Crystal record: Nb4V2CuAu3 (Amm2)

Nb4V2CuAu3 was built from Nb2VAu2 (I4/mmm) by replacing 25% of the Au by Cu in an ordered pattern.

Structure relaxed by r2SCAN in our DFT code. Relaxed separately: PBEsol (our DFT code) and the machine-learned potential PET-OMAD-S.

Computing times, on virtual CPUs of a shared AMD EPYC server
Method | k-points | One run
r2SCAN (our DFT code) | 7×7×7 | 2.3 min on 1 CPU
PBEsol (our DFT code) | 7×7×7 | 94 s on 1 CPU
MGGAC (VASP) | 7×7×7 | not given
r2SCAN+SOC (our DFT code) | 7×7×7 | 3.1 min on 8 CPUs
PET-OMAD-S | n/a | under 1 s on 1 CPU
One run is the wall time to compute the 10-atom cell from scratch, at fixed geometry with those k-points, plus any analysis of its bands, orbitals and charges, which differs between methods.

The density of states is a broadened average over interpolated bands, and can be 20% or more from the value at the Fermi level itself.

Formation energy (eV/atom): r2SCAN gives −0.105, PBEsol gives −0.096, PET-OMAD-S gives −0.114
Volume per atom (Å³): r2SCAN gives 16.28, PBEsol gives 15.91, PET-OMAD-S gives 15.90
Bulk modulus (GPa): PBEsol gives 195, PET-OMAD-S gives 183
Density of states within 0.4 eV of E_F (states/eV per atom): r2SCAN gives 0.68, PBEsol gives 0.71
Shear modulus (GPa): PBEsol gives 53, PET-OMAD-S gives 48
Debye temperature from elasticity (K): PBEsol gives 282, PET-OMAD-S gives 270

It has no band gap in r2SCAN, and the states at the Fermi level are mainly Nb d and V d.

At 0 K, r2SCAN finds no imaginary vibration at the zone centre.

The crystal is orthorhombic (Amm2). Its primitive cell in extended XYZ format, in Å:
10
Lattice="-3.2815 3.2815 0 -3.2828 -3.2828 0 1.6414 1.6414 7.5559" pbc="T T T"
V 0 0 0.054
V -1.641 1.641 7.547
Nb 0 0 6.124
Nb -3.282 -0.001 6.104
Nb -1.641 1.641 1.479
Nb -1.641 -1.641 1.474
Cu 0 0 3.004
Au -3.282 -0.001 2.974
Au -1.641 1.641 4.503
Au -1.641 -1.641 4.516